Ca4PtPd (C2/m)

This crystal was modelled from Ba4PtPd (C2/m) by replacing Ba by Ca.

Method
The DFT code relaxed the cell in PBEsol, with the DFT code's soft PAW datasets, plane waves to 420 eV, Gaussian smearing of 0.1 eV. A copy was also relaxed with the hybrid HSE06, the machine-learned potential PET-OMat-S and r2SCAN.

Computing times, on virtual CPUs of a shared AMD EPYC server
Method | k-points | One run
PBEsol | 8×6×8 | 70 s on 1 CPU
r2SCAN | 8×6×8 | 72 s on 1 CPU
HSE06 | 7×5×7 | 54 s on 6 CPUs
HISS | 7×5×7 | 57 s on 6 CPUs
PET-OMat-S | n/a | under 1 s on 1 CPU
One run is the wall time to compute the 6-atom cell from scratch, at fixed geometry with those k-points, plus any analysis of its bands, orbitals and charges, which differs between methods.

HSE06 tends to make a metal's bands too wide and its moments too large, so a GGA is often nearer to measurement. The density of states is a broadened average over interpolated bands, and can be 20% or more from the value at the Fermi level itself.

Structure
The crystal is monoclinic (C2/m). Its primitive cell in fractional coordinates:
a, b, c = 4.105, 7.068, 7.681 Å; α, β, γ = 117.92°, 105.5°, 90°
Pd 0 0 0
Ca 0.1185 0.7823 0.2371
Ca 0.8815 0.2177 0.7629
Ca 0.3806 0.7092 0.7613
Ca 0.6194 0.2908 0.2387
Pt 0.5 0.5 0

Stability
At 0 K, PBEsol finds no imaginary vibration at the zone centre.

Properties
Property | PBEsol | HSE06 | PET-OMat-S | r2SCAN
Formation energy (eV/atom) | −0.463 | −0.552 | −0.516 | −0.540
Volume per atom (Å³) | 31.28 | 33.24 | 32.62 | 32.48
Bulk modulus (GPa) | 23 | n/a | 19 | 23
Density of states at E_F (states/eV per atom) | 0.41 | 0.37 | n/a | 0.41
Shear modulus (GPa) | 7 | n/a | 5 | 8
Debye temperature from elasticity (K) | 138 | n/a | 114 | 145
Highest phonon at Γ (cm⁻¹) | 198 | n/a | 187 | 196

It has no band gap in PBEsol. It has none in HSE06 or HISS either.